Relaxed structures: PtSSe

In PtSSe, one Se atom in 8 (site 1 of 2) was replaced by As, Te or Bi. All runs used one cell of 24 atoms, in which the atoms and the lattice relaxed.

PtSSe (C2/m), relaxed in r2SCAN+D3(BJ):
{"group": "C2/m", "cell": {"a": 21.907, "b": 3.632, "c": 6.29, "beta": 106.28}, "sites": [["Pt", "2a", 0, 0, 0], ["Pt", "2d", 0, 0.5, 0.5], ["Pt", "4i", 0.249, 0, 0.2419], ["S", "4i", 0.0551, 0, 0.7224], ["S", "4i", 0.1914, 0.5, 0.0233], ["Se", "4i", 0.0651, 0.5, 0.2285], ["Se", "4i", 0.1883, 0, 0.5254]]}

PtSSe (started in C2/m), relaxed in HSE06+D3(BJ):
{"group": "P-1", "cell": {"a": 3.617, "b": 6.261, "c": 10.31, "alpha": 107.37, "beta": 100.07, "gamma": 90.02}, "sites": [["Pt", "1a", 0, 0, 0], ["Pt", "1e", 0.5, 0.5, 0], ["Pt", "2i", 0.2486, 0.2412, 0.4973], ["S", "2i", 0.0585, 0.7261, 0.1174], ["S", "2i", 0.3124, 0.9815, 0.6254], ["Se", "2i", 0.1849, 0.5222, 0.3693], ["Se", "2i", 0.4311, 0.7672, 0.8618]]}

As substituting for Se (site 1 of 2) in PtSSe (C2/m), 1 in 8, relaxed in r2SCAN+D3(BJ):
24
Lattice="-1.681 -3.6535 6.0949 1.6807 -3.6534 -6.0949 10.4566 1.8271 -0.3767" pbc="T T T"
Pt 1.716 -3.654 -6.07
S 10.507 -1.824 -4.731
Se 7.372 -1.842 -3.439
As 4.666 -3.653 -3.097
Pt 0.878 -5.479 -3.021
Pt 0.885 -1.828 -3.019
Pt 5.591 -5.475 -1.691
S 1.718 -3.655 -1.701
Se 9.469 -3.648 -1.713
Pt 5.59 -1.832 -1.691
Se 9.469 -0.004 -1.714
S 6.465 -3.653 -0.411
S 6.61 0.001 -0.366
S 3.881 -5.49 -0.043
Pt 0.06 -3.653 0.03
S 3.88 -1.817 -0.042
Pt 4.747 -3.654 1.257
Pt 4.751 0 1.251
Se 1.074 -5.505 1.402
Se 1.067 -1.802 1.406
S 8.843 -1.829 1.359
Se 5.694 -1.811 2.656
Se 2.975 -3.653 3.027
S 0.015 -3.652 4.404

As substituting for Se (site 1 of 2) in PtSSe (C2/m), 1 in 8, relaxed in rVV10 (doubtful: it relaxed to a cell whose proportions differ from the given one's by over 8%):
24
Lattice="-1.7076 -3.7319 6.2269 1.7079 -3.7322 -6.227 10.5618 1.8656 -0.4019" pbc="T T T"
Pt 1.717 -3.732 -6.213
S 10.587 -1.865 -4.861
Se 7.49 -1.883 -3.512
As 4.723 -3.733 -3.157
Pt 0.866 -5.597 -3.099
Pt 0.87 -1.866 -3.098
S 1.718 -3.732 -1.751
Se 9.524 -3.729 -1.778
Se 9.519 -0.004 -1.774
Pt 5.679 -5.592 -1.721
Pt 5.677 -1.873 -1.721
S 6.568 -3.733 -0.421
S 6.723 0 -0.375
S 3.934 -5.611 -0.038
Pt 0.031 -3.731 0.019
S 3.934 -1.855 -0.037
Pt 4.821 -3.733 1.286
Pt 4.827 -0.001 1.281
Se 1.078 -5.619 1.416
S 8.894 -1.867 1.362
Se 1.071 -1.844 1.421
Se 5.786 -1.851 2.715
Se 3.01 -3.732 3.098
S -0.009 -3.731 4.485

As substituting for Se (site 1 of 2) in PtSSe (C2/m), 1 in 8, relaxed in HSE06+D3(BJ):
24
Lattice="-1.6569 -3.6269 6.0627 1.6678 -3.6275 -6.06 9.8517 1.798 -0.5096" pbc="T T T"
Pt 1.68 -3.627 -6.053
S 9.889 -1.829 -4.852
Se 7.055 -1.836 -3.48
As 4.402 -3.64 -3.116
Pt 0.854 -5.439 -3.021
Pt 0.856 -1.814 -3.021
Se 8.878 -3.639 -1.849
Se 8.872 -0.022 -1.849
Pt 5.328 -5.447 -1.723
S 1.685 -3.626 -1.717
Pt 5.319 -1.823 -1.723
S 6.174 -3.633 -0.457
S 6.301 -0.006 -0.416
S 3.629 -5.463 -0.09
S 3.622 -1.816 -0.089
Pt 0.042 -3.625 0.013
Pt 4.476 -3.637 1.198
S 8.244 -1.832 1.206
Pt 4.479 -0.01 1.19
Se 1.033 -5.459 1.372
Se 1.025 -1.783 1.379
Se 5.399 -1.806 2.582
Se 2.739 -3.638 2.971
S -0.005 -3.623 4.358

Te substituting for Se (site 1 of 2) in PtSSe (C2/m), 1 in 8, relaxed in r2SCAN+D3(BJ):
24
Lattice="-1.6507 -3.6493 6.0995 1.6506 -3.6493 -6.0996 11.0257 1.8249 -0.1725" pbc="T T T"
S 10.987 -1.822 -4.57
Se 7.758 -1.829 -3.298
Te 4.818 -3.649 -2.976
S 1.61 -3.651 -1.731
Se 9.945 -3.659 -1.56
Se 9.948 0.01 -1.563
Pt 5.982 -5.493 -1.526
Pt 5.982 -1.805 -1.525
S 6.864 -3.649 -0.243
Pt 10.969 -1.825 -0.199
S 6.967 0 -0.207
S 4.25 -5.482 0.105
S 4.25 -1.816 0.107
Se 1.008 -5.46 1.33
Se 1.002 -1.839 1.333
Pt 5.134 -3.649 1.413
Pt 5.146 0 1.392
S 9.327 -1.827 1.535
Se 6.106 -1.82 2.8
Pt 10.17 -3.647 2.858
Pt 10.165 -0.002 2.857
Se 3.347 -3.649 3.18
S -0.023 -3.648 4.362
Pt 9.342 -1.824 5.908

Te substituting for Se (site 1 of 2) in PtSSe (C2/m), 1 in 8, relaxed in rVV10 (doubtful: it relaxed to a cell whose proportions differ from the given one's by over 8%):
24
Lattice="-1.6865 -3.7366 6.2407 1.6873 -3.7367 -6.2405 10.8847 1.8673 -0.2801" pbc="T T T"
S 10.862 -1.868 -4.779
Se 7.724 -1.872 -3.426
Te 4.743 -3.737 -3.091
S 1.64 -3.738 -1.775
Se 9.789 -3.748 -1.697
Se 9.791 0.009 -1.699
Pt 5.914 -5.625 -1.608
Pt 5.913 -1.849 -1.608
S 6.811 -3.737 -0.302
Pt 10.835 -1.87 -0.308
S 6.913 0 -0.27
S 4.152 -5.616 0.061
S 4.153 -1.858 0.063
Se 1.035 -5.589 1.358
Pt 5.05 -3.737 1.392
Se 1.03 -1.885 1.361
Pt 5.065 0 1.372
S 9.166 -1.871 1.467
Pt 10.016 -3.735 2.819
Se 6.037 -1.865 2.813
Pt 10.011 -0.004 2.818
Se 3.227 -3.737 3.203
S -0.028 -3.735 4.46
Pt 9.172 -1.869 5.94

Te substituting for Se (site 1 of 2) in PtSSe (C2/m), 1 in 8, relaxed in HSE06+D3(BJ) (doubtful: it relaxed to a cell whose proportions differ from the given one's by over 8%):
24
Lattice="-1.6564 -3.6387 6.0741 1.6583 -3.6428 -6.0761 10.0928 1.8176 -0.4357" pbc="T T T"
S 10.092 -1.821 -4.807
Se 7.249 -1.825 -3.432
Te 4.401 -3.643 -3.086
Se 9.059 -3.655 -1.81
Se 9.062 0.006 -1.811
Pt 5.514 -5.486 -1.65
S 1.598 -3.643 -1.723
Pt 5.513 -1.799 -1.649
Pt 10.045 -1.823 -0.46
S 6.365 -3.642 -0.379
S 6.47 0 -0.345
S 3.794 -5.473 -0.035
S 3.794 -1.813 -0.031
Pt 4.669 -0.001 1.242
Se 0.981 -5.441 1.322
Pt 4.649 -3.643 1.262
Se 0.975 -1.838 1.326
S 8.425 -1.825 1.274
Pt 9.247 -3.639 2.587
Se 5.591 -1.819 2.641
Pt 9.239 -0.004 2.587
Se 2.899 -3.642 3.035
S -0.04 -3.637 4.345
Pt 8.414 -1.821 5.624

Bi substituting for Se (site 1 of 2) in PtSSe (C2/m), 1 in 8, relaxed in r2SCAN+D3(BJ):
24
Lattice="-1.6478 -3.6696 6.1375 1.6508 -3.673 -6.1387 10.6164 1.8314 -0.283" pbc="T T T"
S 10.556 -1.843 -4.717
Se 7.517 -1.857 -3.37
Bi 4.528 -3.672 -3.062
S 1.589 -3.673 -1.775
Se 9.537 -3.685 -1.679
Se 9.525 -0.001 -1.665
Pt 5.803 -5.54 -1.563
Pt 5.801 -1.803 -1.562
S 6.637 -3.672 -0.327
Pt 10.553 -1.843 -0.317
S 6.948 0.001 -0.246
S 4.095 -5.534 0.07
S 4.095 -1.809 0.073
Se 0.988 -5.507 1.323
Se 0.974 -1.839 1.334
Pt 4.987 0.001 1.335
Pt 4.946 -3.672 1.375
S 8.911 -1.842 1.424
Pt 9.739 -3.673 2.752
Se 5.87 -1.815 2.768
Pt 9.732 -0.009 2.753
Se 3.183 -3.67 3.178
S -0.057 -3.672 4.371
Pt 8.911 -1.84 5.826

Bi substituting for Se (site 1 of 2) in PtSSe (C2/m), 1 in 8, relaxed in rVV10 (doubtful: it relaxed to a cell whose proportions differ from the given one's by over 8%):
24
Lattice="-1.6698 -3.7465 6.2687 1.6717 -3.7498 -6.2701 10.732 1.8714 -0.2952" pbc="T T T"
S 10.674 -1.878 -4.832
Se 7.608 -1.897 -3.439
Bi 4.551 -3.749 -3.114
S 1.618 -3.747 -1.826
Se 9.629 -3.759 -1.726
Se 9.617 0.003 -1.707
Pt 5.855 -5.656 -1.59
Pt 5.854 -1.843 -1.588
S 6.714 -3.75 -0.331
Pt 10.677 -1.879 -0.337
S 7.031 0.001 -0.257
S 4.119 -5.652 0.08
S 4.119 -1.845 0.083
Se 1.027 -5.618 1.339
Pt 4.99 -3.749 1.407
Se 1.012 -1.879 1.352
S 9.006 -1.876 1.443
Pt 5.032 0 1.369
Pt 9.848 -3.745 2.794
Se 5.939 -1.853 2.83
Pt 9.843 -0.007 2.797
Se 3.191 -3.748 3.251
S -0.045 -3.749 4.453
Pt 9.015 -1.874 5.936

Bi substituting for Se (site 1 of 2) in PtSSe (C2/m), 1 in 8, relaxed in HSE06+D3(BJ):
24
Lattice="-1.6295 -3.6353 6.0979 1.6451 -3.6475 -6.101 10.0605 1.798 -0.4086" pbc="T T T"
S 10.024 -1.848 -4.817
Se 7.204 -1.85 -3.419
Bi 4.298 -3.656 -3.081
Se 9.021 -3.674 -1.8
S 1.582 -3.645 -1.77
Se 9.009 -0.016 -1.786
Pt 5.53 -5.514 -1.608
Pt 5.521 -1.792 -1.603
S 6.345 -3.653 -0.378
Pt 10.008 -1.844 -0.449
S 6.627 -0.01 -0.302
S 3.826 -5.501 0.004
S 3.821 -1.806 0.009
Se 0.979 -5.447 1.304
Pt 4.658 -3.653 1.298
Se 0.961 -1.829 1.315
S 8.388 -1.846 1.291
Pt 4.705 -0.01 1.258
Pt 9.214 -3.656 2.603
Pt 9.195 -0.026 2.603
Se 5.57 -1.813 2.679
Se 2.928 -3.65 3.096
S -0.044 -3.636 4.338
Pt 8.388 -1.835 5.657
